Computed properties of Sc3VCo4 (P4/mmm)

This crystal was derived from Sc3TaCo4 (P4/mmm) by replacing Ta by V.

The geometry is from r2SCAN (VASP, 500 eV cutoff) under symmetry constraints. Single-point runs followed with RPA@r2SCAN (VASP). Values from PBEsol (VASP) and the machine-learned potential SevenNet-0 follow a separate relaxation.

Computing times, on virtual CPUs of a shared Intel Xeon server
Method | k-points | One run
r2SCAN (VASP) | 11×11×3 | not given
r2SCAN (GPAW) | 11×11×3 | 3.2 min on 6 CPUs
PBEsol (VASP) | 11×11×3 | not given
RPA@r2SCAN (VASP) | n/a | not given
SevenNet-0 | n/a | under 1 s on 1 CPU
PBEsol+DMFT (w2dynamics) | 12×12×4 | not given
One run is the wall time to compute the 8-atom cell from scratch, at fixed geometry with those k-points, plus any analysis of its bands, orbitals and charges, which differs between methods. The RPA's time for a cell covers about twenty starts of its program, on the primitive cell and several k-meshes, which count as one run. DMFT's k-points and times are for primitive cells, which can have fewer atoms, and one run covers its bands and all the iterations of its loop.

The properties listed below are for a state with no moment on Co. The RPA's numerical error is about 5 meV per atom in a crystal with a clear gap and 15 in one without, or at times three times that, so it doesn't resolve smaller differences. Its formation energies count from magnetic elements whose own energies can be 0.1 to 0.2 eV per atom off. The density of states is a broadened average over interpolated bands, and can be 20% or more from the value at the Fermi level itself.

The crystal is tetragonal (P4/mmm). Its primitive cell in fractional coordinates:
a, b, c = 2.987, 2.987, 12.688 Å; α, β, γ = 90°, 90°, 90°
Sc 0 0 0
Sc 0 0 0.2545
Sc 0 0 0.7455
Co 0.5 0.5 0.1299
Co 0.5 0.5 0.8701
Co 0.5 0.5 0.4005
Co 0.5 0.5 0.5995
V 0 0 0.5

Formation energy (eV/atom): r2SCAN gives −0.160, PBEsol gives −0.275, RPA@r2SCAN gives −0.216, SevenNet-0 gives −0.342
Volume per atom (Å³): r2SCAN gives 14.15, PBEsol gives 13.80, SevenNet-0 gives 14.33
Bulk modulus (GPa): SevenNet-0 gives 165
Density of states at E_F (states/eV per atom): r2SCAN gives 0.78, PBEsol gives 0.82

It has no band gap in r2SCAN, and the states at the Fermi level are mainly Co d. Dynamical mean-field theory (PBEsol+DMFT in w2dynamics; U = 7.3 eV and J = 0.88 eV on Co d; U = 4.9 eV and J = 0.64 eV on V d) describes the paramagnet at 600 K. Such results depend on U and J. The paramagnet is a Fermi liquid. It has a mass enhancement of 1.6 and no large unscreened d moment.

At 0 K, SevenNet-0 finds it unstable, with imaginary vibration in a supercell of 32 atoms (down to 86i cm⁻¹).